Relaxed structures: NbMo3

Superlattices of NbMo3 and TaMo3 were built with (001) interfaces. Each has n planes of Nb and then n of Ta, and n was varied. Each stands free: its atoms and lattice relaxed, so the two kinds of layer share one in-plane lattice. The two pure crystals are given unstrained, in the same structure.

NbMo3 (P4/mmm), relaxed in optB86b-vdW (VASP):
{"group": "P4/mmm", "cell": {"a": 4.497, "c": 3.182}, "sites": [["Mo", "1a", 0, 0, 0], ["Mo", "2e", 0, 0.5, 0.5], ["Nb", "1c", 0.5, 0.5, 0]]}

TaNbMo6 (P4/mmm), 1 + 1 superlattice, relaxed in r2SCAN (VASP):
{"group": "P4/mmm", "cell": {"a": 4.505, "c": 6.379}, "sites": [["Mo", "1a", 0, 0, 0], ["Mo", "1b", 0, 0, 0.5], ["Mo", "4i", 0, 0.5, 0.2504], ["Nb", "1d", 0.5, 0.5, 0.5], ["Ta", "1c", 0.5, 0.5, 0]]}

TaNbMo6 (P4/mmm), 1 + 1 superlattice, relaxed in PBEsol (GPAW):
{"group": "P4/mmm", "cell": {"a": 4.469, "c": 6.328}, "sites": [["Mo", "1a", 0, 0, 0], ["Mo", "1b", 0, 0, 0.5], ["Mo", "4i", 0, 0.5, 0.2506], ["Nb", "1d", 0.5, 0.5, 0.5], ["Ta", "1c", 0.5, 0.5, 0]]}

TaNbMo6 (P4/mmm), 1 + 1 superlattice, relaxed in optB86b-vdW (VASP):
{"group": "P4/mmm", "cell": {"a": 4.495, "c": 6.364}, "sites": [["Mo", "1a", 0, 0, 0], ["Mo", "1b", 0, 0, 0.5], ["Mo", "4i", 0, 0.5, 0.2501], ["Nb", "1d", 0.5, 0.5, 0.5], ["Ta", "1c", 0.5, 0.5, 0]]}

TaNbMo6 (P4/mmm), 2 + 2 superlattice, relaxed in r2SCAN (VASP):
{"group": "P4/mmm", "cell": {"a": 4.505, "c": 12.75}, "sites": [["Mo", "2e", 0, 0.5, 0.5], ["Mo", "2f", 0, 0.5, 0], ["Mo", "2g", 0, 0, 0.1251], ["Mo", "2g", 0, 0, 0.3751], ["Mo", "4i", 0, 0.5, 0.2503], ["Nb", "2h", 0.5, 0.5, 0.3748], ["Ta", "2h", 0.5, 0.5, 0.1248]]}

TaNbMo6 (P4/mmm), 2 + 2 superlattice, relaxed in PBEsol (GPAW):
{"group": "P4/mmm", "cell": {"a": 4.468, "c": 12.648}, "sites": [["Mo", "2e", 0, 0.5, 0.5], ["Mo", "2f", 0, 0.5, 0], ["Mo", "2g", 0, 0, 0.1251], ["Mo", "2g", 0, 0, 0.3752], ["Mo", "4i", 0, 0.5, 0.2505], ["Nb", "2h", 0.5, 0.5, 0.3749], ["Ta", "2h", 0.5, 0.5, 0.1249]]}

TaMo3 (P4/mmm), relaxed in optB86b-vdW (VASP):
{"group": "P4/mmm", "cell": {"a": 4.493, "c": 3.182}, "sites": [["Mo", "1a", 0, 0, 0], ["Mo", "2e", 0, 0.5, 0.5], ["Ta", "1c", 0.5, 0.5, 0]]}
